Relaxed structures: TiPd4Te6Se4

The amount of I in TiPd4Te6Se4 was varied, by putting it in place of one Te atom (site 1 of 6) in cells of 45 and 15 atoms. In each cell the atoms and the lattice relaxed.

I substituting for Te (site 1 of 6) in TiPd4Te6Se4 (P3m1), 5.56% I, relaxed in PBE+D3(BJ) (VASP):
{"group": "P31m", "cell": {"a": 6.707, "c": 26.122}, "sites": [["I", "1a", 0, 0, 0.0736], ["Pd", "3c", 0, 0.6658, 0.0107], ["Pd", "3c", 0, 0.6666, 0.396], ["Pd", "3c", 0, 0.6667, 0.5833], ["Pd", "3c", 0, 0.6695, 0.2196], ["Se", "1a", 0, 0, 0.2691], ["Se", "1a", 0, 0, 0.6302], ["Se", "2b", "1/3", "2/3", 0.2683], ["Se", "2b", "1/3", "2/3", 0.63], ["Se", "3c", 0, 0.3334, 0.5357], ["Se", "3c", 0, 0.3339, 0.3473], ["Te", "1a", 0, 0, 0.4505], ["Te", "1a", 0, 0, 0.8537], ["Te", "2b", "1/3", "2/3", 0.0673], ["Te", "2b", "1/3", "2/3", 0.4503], ["Te", "2b", "1/3", "2/3", 0.8524], ["Te", "3c", 0, 0.3328, 0.7262], ["Te", "3c", 0, 0.3334, 0.9553], ["Te", "3c", 0, 0.3408, 0.1653], ["Ti", "3c", 0, 0.6659, 0.7893]]}

I substituting for Te (site 1 of 6) in TiPd4Te6Se4 (P3m1), 16.7% I, relaxed in PBE+D3(BJ) (VASP):
15
Lattice="3.8527 0 0 -1.9264 3.3366 0 0 0 26.6464" pbc="T T T"
Pd 0 0 0.047
I 0 2.224 1.81
Te 1.926 1.112 4.574
Pd 0 0 6.012
Se 0 2.224 7.287
Se 1.926 1.112 9.359
Pd 0 0 10.636
Te 0 2.224 12.066
Se 1.926 1.112 14.297
Pd 0 0 15.549
Se 0 2.224 16.785
Te 1.926 1.112 19.288
Ti 0 0 20.94
Te 0 2.224 22.611
Te 1.926 1.112 25.264
